Relaxed structures: BaOsO3

Hydrostatic pressure was applied to BaOsO3. The atoms and the lattice relaxed at each pressure.

BaOsO3 (Pm-3m), relaxed in r2SCAN (our DFT code):
{"group": "Pm-3m", "cell": {"a": 4.014}, "sites": [["Ba", "1a", 0, 0, 0], ["O", "3c", 0, 0.5, 0.5], ["Os", "1b", 0.5, 0.5, 0.5]]}

BaOsO3 (Pm-3m), relaxed in PBEsol (VASP):
{"group": "Pm-3m", "cell": {"a": 3.997}, "sites": [["Ba", "1a", 0, 0, 0], ["O", "3c", 0, 0.5, 0.5], ["Os", "1b", 0.5, 0.5, 0.5]]}

BaOsO3 (Pm-3m), relaxed in BEEF-vdW (VASP):
{"group": "Pm-3m", "cell": {"a": 4.068}, "sites": [["Ba", "1a", 0, 0, 0], ["O", "3c", 0, 0.5, 0.5], ["Os", "1b", 0.5, 0.5, 0.5]]}

BaOsO3 (Pm-3m), relaxed in LDA (Quantum ESPRESSO):
{"group": "Pm-3m", "cell": {"a": 3.964}, "sites": [["Ba", "1a", 0, 0, 0], ["O", "3c", 0, 0.5, 0.5], ["Os", "1b", 0.5, 0.5, 0.5]]}

BaOsO3 (Pm-3m), relaxed in r2SCAN+SOC (our DFT code):
{"group": "Pm-3m", "cell": {"a": 4.021}, "sites": [["Ba", "1a", 0, 0, 0], ["O", "3c", 0, 0.5, 0.5], ["Os", "1b", 0.5, 0.5, 0.5]]}

BaOsO3 (Pm-3m), relaxed in HSE06 (our DFT code):
{"group": "Pm-3m", "cell": {"a": 3.992}, "sites": [["Ba", "1a", 0, 0, 0], ["O", "3c", 0, 0.5, 0.5], ["Os", "1b", 0.5, 0.5, 0.5]]}

BaOsO3 (Pm-3m), at 4 GPa, relaxed in r2SCAN (our DFT code):
{"group": "Pm-3m", "cell": {"a": 3.988}, "sites": [["Ba", "1a", 0, 0, 0], ["O", "3c", 0, 0.5, 0.5], ["Os", "1b", 0.5, 0.5, 0.5]]}

BaOsO3 (Pm-3m), at 4 GPa, relaxed in PBEsol (VASP):
{"group": "Pm-3m", "cell": {"a": 3.972}, "sites": [["Ba", "1a", 0, 0, 0], ["O", "3c", 0, 0.5, 0.5], ["Os", "1b", 0.5, 0.5, 0.5]]}

BaOsO3 (Pm-3m), at 4 GPa, relaxed in BEEF-vdW (VASP):
{"group": "Pm-3m", "cell": {"a": 4.039}, "sites": [["Ba", "1a", 0, 0, 0], ["O", "3c", 0, 0.5, 0.5], ["Os", "1b", 0.5, 0.5, 0.5]]}

BaOsO3 (Pm-3m), at 4 GPa, relaxed in r2SCAN+SOC (our DFT code):
{"group": "Pm-3m", "cell": {"a": 3.995}, "sites": [["Ba", "1a", 0, 0, 0], ["O", "3c", 0, 0.5, 0.5], ["Os", "1b", 0.5, 0.5, 0.5]]}

BaOsO3 (Pm-3m), at 4 GPa, relaxed in HSE06 (our DFT code):
{"group": "Pm-3m", "cell": {"a": 3.968}, "sites": [["Ba", "1a", 0, 0, 0], ["O", "3c", 0, 0.5, 0.5], ["Os", "1b", 0.5, 0.5, 0.5]]}

BaOsO3 (Pm-3m), at 8 GPa, relaxed in r2SCAN (our DFT code):
{"group": "Pm-3m", "cell": {"a": 3.965}, "sites": [["Ba", "1a", 0, 0, 0], ["O", "3c", 0, 0.5, 0.5], ["Os", "1b", 0.5, 0.5, 0.5]]}

BaOsO3 (Pm-3m), at 8 GPa, relaxed in PBEsol (VASP):
{"group": "Pm-3m", "cell": {"a": 3.95}, "sites": [["Ba", "1a", 0, 0, 0], ["O", "3c", 0, 0.5, 0.5], ["Os", "1b", 0.5, 0.5, 0.5]]}

BaOsO3 (Pm-3m), at 8 GPa, relaxed in BEEF-vdW (VASP):
{"group": "Pm-3m", "cell": {"a": 4.012}, "sites": [["Ba", "1a", 0, 0, 0], ["O", "3c", 0, 0.5, 0.5], ["Os", "1b", 0.5, 0.5, 0.5]]}

BaOsO3 (Pm-3m), at 8 GPa, relaxed in r2SCAN+SOC (our DFT code):
{"group": "Pm-3m", "cell": {"a": 3.971}, "sites": [["Ba", "1a", 0, 0, 0], ["O", "3c", 0, 0.5, 0.5], ["Os", "1b", 0.5, 0.5, 0.5]]}

BaOsO3 (Pm-3m), at 8 GPa, relaxed in HSE06 (our DFT code):
{"group": "Pm-3m", "cell": {"a": 3.946}, "sites": [["Ba", "1a", 0, 0, 0], ["O", "3c", 0, 0.5, 0.5], ["Os", "1b", 0.5, 0.5, 0.5]]}

BaOsO3 (Pm-3m), at 12 GPa, relaxed in r2SCAN (our DFT code):
{"group": "Pm-3m", "cell": {"a": 3.944}, "sites": [["Ba", "1a", 0, 0, 0], ["O", "3c", 0, 0.5, 0.5], ["Os", "1b", 0.5, 0.5, 0.5]]}

BaOsO3 (Pm-3m), at 12 GPa, relaxed in PBEsol (VASP):
{"group": "Pm-3m", "cell": {"a": 3.929}, "sites": [["Ba", "1a", 0, 0, 0], ["O", "3c", 0, 0.5, 0.5], ["Os", "1b", 0.5, 0.5, 0.5]]}

BaOsO3 (Pm-3m), at 12 GPa, relaxed in BEEF-vdW (VASP):
{"group": "Pm-3m", "cell": {"a": 3.988}, "sites": [["Ba", "1a", 0, 0, 0], ["O", "3c", 0, 0.5, 0.5], ["Os", "1b", 0.5, 0.5, 0.5]]}

BaOsO3 (Pm-3m), at 12 GPa, relaxed in r2SCAN+SOC (our DFT code):
{"group": "Pm-3m", "cell": {"a": 3.949}, "sites": [["Ba", "1a", 0, 0, 0], ["O", "3c", 0, 0.5, 0.5], ["Os", "1b", 0.5, 0.5, 0.5]]}

BaOsO3 (Pm-3m), at 12 GPa, relaxed in HSE06 (our DFT code):
{"group": "Pm-3m", "cell": {"a": 3.925}, "sites": [["Ba", "1a", 0, 0, 0], ["O", "3c", 0, 0.5, 0.5], ["Os", "1b", 0.5, 0.5, 0.5]]}

BaOsO3 (Pm-3m), at 16 GPa, relaxed in r2SCAN (our DFT code):
{"group": "Pm-3m", "cell": {"a": 3.924}, "sites": [["Ba", "1a", 0, 0, 0], ["O", "3c", 0, 0.5, 0.5], ["Os", "1b", 0.5, 0.5, 0.5]]}

BaOsO3 (Pm-3m), at 16 GPa, relaxed in PBEsol (VASP):
{"group": "Pm-3m", "cell": {"a": 3.909}, "sites": [["Ba", "1a", 0, 0, 0], ["O", "3c", 0, 0.5, 0.5], ["Os", "1b", 0.5, 0.5, 0.5]]}

BaOsO3 (Pm-3m), at 16 GPa, relaxed in BEEF-vdW (VASP):
{"group": "Pm-3m", "cell": {"a": 3.966}, "sites": [["Ba", "1a", 0, 0, 0], ["O", "3c", 0, 0.5, 0.5], ["Os", "1b", 0.5, 0.5, 0.5]]}

BaOsO3 (Pm-3m), at 16 GPa, relaxed in LDA (Quantum ESPRESSO):
{"group": "Pm-3m", "cell": {"a": 3.883}, "sites": [["Ba", "1a", 0, 0, 0], ["O", "3c", 0, 0.5, 0.5], ["Os", "1b", 0.5, 0.5, 0.5]]}

BaOsO3 (Pm-3m), at 16 GPa, relaxed in r2SCAN+SOC (our DFT code):
{"group": "Pm-3m", "cell": {"a": 3.929}, "sites": [["Ba", "1a", 0, 0, 0], ["O", "3c", 0, 0.5, 0.5], ["Os", "1b", 0.5, 0.5, 0.5]]}

BaOsO3 (Pm-3m), at 16 GPa, relaxed in HSE06 (our DFT code):
{"group": "Pm-3m", "cell": {"a": 3.906}, "sites": [["Ba", "1a", 0, 0, 0], ["O", "3c", 0, 0.5, 0.5], ["Os", "1b", 0.5, 0.5, 0.5]]}
